Computed properties of K2PbHfTe4 (P2/m)

K2PbHfTe4 was built from K2PbZrTe4 (P2/m) by replacing Zr by Hf.

Structure relaxed by r2SCAN in our DFT code. Relaxed separately: the hybrid HSE06 (our DFT code), PBEsol (our DFT code) and the machine-learned potential SevenNet-0.

Computing times, on virtual CPUs of a shared AMD EPYC server
Method | k-points | One run
r2SCAN (our DFT code) | 3×6×3 | 70 s on 1 CPU
r2SCAN (VASP) | 3×6×3 | not given
PBEsol (our DFT code) | 3×6×3 | 48 s on 1 CPU
rSCAN (GPAW) | 3×6×3 | not given
TPSSh (VASP) | 2×4×2 | not given
HSE06 (our DFT code) | 2×4×2 | 1.7 min on 1 CPU
SevenNet-0 | n/a | under 1 s on 1 CPU
One run is the wall time to compute the 8-atom cell from scratch, at fixed geometry with those k-points, plus any analysis of its bands, orbitals and charges, which differs between methods. Semilocal runs correct the energies, forces and stresses of TPSSh (VASP) and HSE06 (our DFT code) for a coarse k-mesh, and a single run's time leaves them out.

Spin-orbit coupling is left out of the properties listed below, though the crystal holds Pb and Te. The HSE06 k-mesh is coarse, which can put its gap about 0.1 eV off.

Band gap (eV): r2SCAN gives 0.61, HSE06 gives 0.91, PBEsol gives 0.28
Formation energy (eV/atom): r2SCAN gives −1.015, HSE06 gives −0.972, PBEsol gives −0.809, SevenNet-0 gives −0.879
Volume per atom (Å³): r2SCAN gives 35.33, HSE06 gives 35.37, PBEsol gives 34.05, SevenNet-0 gives 36.21
Bulk modulus (GPa): PBEsol gives 29, SevenNet-0 gives 23
Harmonic-mean hole mass (m_e): r2SCAN gives 0.38, HSE06 gives 0.37
Shear modulus (GPa): PBEsol gives 18, SevenNet-0 gives 10
Debye temperature from elasticity (K): PBEsol gives 175, SevenNet-0 gives 133

In r2SCAN the gap is indirect; the valence edge is mainly Te p; the conduction edge is mainly Hf d.

At 0 K, r2SCAN finds no imaginary vibration at the zone centre.

{"space_group": "P2/m (No. 10)", "abc_angstrom": [7.926, 4.404, 8.448], "angles": [90, 106.57, 90], "sites": [["K", "1a", 0, 0, 0], ["K", "1e", 0.5, 0.5, 0], ["Hf", "1g", 0.5, 0, 0.5], ["Te", "2m", 0.2668, 0, 0.7082], ["Te", "2n", 0.2898, 0.5, 0.3013], ["Pb", "1f", 0, 0.5, 0.5]]}

K has 6 Te at 3.42 to 3.68 Å; Hf has 6 Te at 2.89 to 2.97 Å.